Relaxed structures: Mo2Ru3Ag3

In Mo2Ru3Ag3, every Ru atom was replaced by Cu, Rh or Pt. Each began in the structure of Mo2Ru3Ag3, and the atoms and the lattice relaxed within its symmetry.

Mo2Ru3Ag3 (Amm2), relaxed in r2SCAN:
{"group": "Amm2", "cell": {"a": 4.466, "b": 5.582, "c": 9.901}, "sites": [["Ag", "2b", 0.5, 0, 0.1546], ["Ag", "4d", 0, 0.2462, 0.5817], ["Mo", "2a", 0, 0, 0.3364], ["Mo", "2b", 0.5, 0, 0.7044], ["Ru", "2a", 0, 0, 0.8325], ["Ru", "4e", 0.5, 0.241, 0.4043]]}

Mo2Ru3Ag3 (Amm2), relaxed in r2SCAN+SOC:
{"group": "Amm2", "cell": {"a": 4.466, "b": 5.582, "c": 9.895}, "sites": [["Ag", "2b", 0.5, 0, 0.1548], ["Ag", "4d", 0, 0.2464, 0.5817], ["Mo", "2a", 0, 0, 0.3364], ["Mo", "2b", 0.5, 0, 0.7039], ["Ru", "2a", 0, 0, 0.8325], ["Ru", "4e", 0.5, 0.241, 0.4045]]}

Mo2Cu3Ag3 (Amm2), unstable to distortion according to a learned potential, relaxed in PBEsol:
{"group": "Amm2", "cell": {"a": 4.32, "b": 5.561, "c": 9.711}, "sites": [["Ag", "2b", 0.5, 0, 0.1587], ["Ag", "4d", 0, 0.2436, 0.5763], ["Cu", "2a", 0, 0, 0.8389], ["Cu", "4e", 0.5, 0.2334, 0.4139], ["Mo", "2a", 0, 0, 0.329], ["Mo", "2b", 0.5, 0, 0.6928]]}

Mo2Cu3Ag3 (Amm2), unstable to distortion according to a learned potential, relaxed in r2SCAN+SOC:
{"group": "Amm2", "cell": {"a": 4.331, "b": 5.595, "c": 9.846}, "sites": [["Ag", "2b", 0.5, 0, 0.1564], ["Ag", "4d", 0, 0.2426, 0.5753], ["Cu", "2a", 0, 0, 0.8398], ["Cu", "4e", 0.5, 0.2303, 0.4135], ["Mo", "2a", 0, 0, 0.3278], ["Mo", "2b", 0.5, 0, 0.6984]]}

Mo2Rh3Ag3 (Amm2), relaxed in r2SCAN:
{"group": "Amm2", "cell": {"a": 4.531, "b": 5.603, "c": 9.7}, "sites": [["Ag", "2b", 0.5, 0, 0.1587], ["Ag", "4d", 0, 0.2467, 0.0817], ["Mo", "2a", 0, 0, 0.3403], ["Mo", "2b", 0.5, 0, 0.6937], ["Rh", "2a", 0, 0, 0.8235], ["Rh", "4e", 0.5, 0.2356, 0.4102]]}

Mo2Rh3Ag3 (Amm2), relaxed in PBEsol:
{"group": "Amm2", "cell": {"a": 4.502, "b": 5.572, "c": 9.555}, "sites": [["Ag", "2b", 0.5, 0, 0.1619], ["Ag", "4d", 0, 0.2457, 0.0823], ["Mo", "2a", 0, 0, 0.3406], ["Mo", "2b", 0.5, 0, 0.6842], ["Rh", "2a", 0, 0, 0.8231], ["Rh", "4e", 0.5, 0.2373, 0.4128]]}

Mo2Rh3Ag3 (Amm2), relaxed in r2SCAN+SOC:
{"group": "Amm2", "cell": {"a": 4.53, "b": 5.604, "c": 9.694}, "sites": [["Ag", "2b", 0.5, 0, 0.1588], ["Ag", "4d", 0, 0.2467, 0.0817], ["Mo", "2a", 0, 0, 0.3403], ["Mo", "2b", 0.5, 0, 0.6931], ["Rh", "2a", 0, 0, 0.8236], ["Rh", "4e", 0.5, 0.2357, 0.4104]]}

Mo2Pt3Ag3 (Amm2), relaxed in PBEsol:
{"group": "Amm2", "cell": {"a": 4.533, "b": 5.601, "c": 9.835}, "sites": [["Ag", "2b", 0.5, 0, 0.1619], ["Ag", "4d", 0, 0.244, 0.0827], ["Mo", "2a", 0, 0, 0.3418], ["Mo", "2b", 0.5, 0, 0.6806], ["Pt", "2a", 0, 0, 0.8194], ["Pt", "4e", 0.5, 0.2379, 0.4155]]}

Mo2Pt3Ag3 (Amm2), relaxed in r2SCAN+SOC:
{"group": "Amm2", "cell": {"a": 4.551, "b": 5.629, "c": 9.987}, "sites": [["Ag", "2b", 0.5, 0, 0.1598], ["Ag", "4d", 0, 0.2441, 0.082], ["Mo", "2a", 0, 0, 0.3418], ["Mo", "2b", 0.5, 0, 0.6855], ["Pt", "2a", 0, 0, 0.8188], ["Pt", "4e", 0.5, 0.237, 0.415]]}

Mo2Cu3Ag3 (Amm2), held on the lattice of Mo2Ru3Ag3, relaxed in r2SCAN:
{"group": "Amm2", "cell": {"a": 4.465, "b": 5.582, "c": 9.901}, "sites": [["Ag", "2b", 0.5, 0, 0.1584], ["Ag", "4d", 0, 0.244, 0.5755], ["Cu", "2a", 0, 0, 0.836], ["Cu", "4e", 0.5, 0.2293, 0.4143], ["Mo", "2a", 0, 0, 0.3276], ["Mo", "2b", 0.5, 0, 0.6984]]}

Mo2Cu3Ag3 (Amm2), held on the lattice of Mo2Ru3Ag3, relaxed in PBEsol:
{"group": "Amm2", "cell": {"a": 4.444, "b": 5.541, "c": 9.736}, "sites": [["Ag", "2b", 0.5, 0, 0.1604], ["Ag", "4d", 0, 0.2449, 0.5767], ["Cu", "2a", 0, 0, 0.8357], ["Cu", "4e", 0.5, 0.2327, 0.4149], ["Mo", "2a", 0, 0, 0.3289], ["Mo", "2b", 0.5, 0, 0.6919]]}

Mo2Cu3Ag3 (Amm2), held on the lattice of Mo2Ru3Ag3, relaxed in r2SCAN+SOC:
{"group": "Amm2", "cell": {"a": 4.466, "b": 5.582, "c": 9.895}, "sites": [["Ag", "2b", 0.5, 0, 0.1584], ["Ag", "4d", 0, 0.2441, 0.5755], ["Cu", "2a", 0, 0, 0.8361], ["Cu", "4e", 0.5, 0.2294, 0.4144], ["Mo", "2a", 0, 0, 0.3276], ["Mo", "2b", 0.5, 0, 0.6981]]}
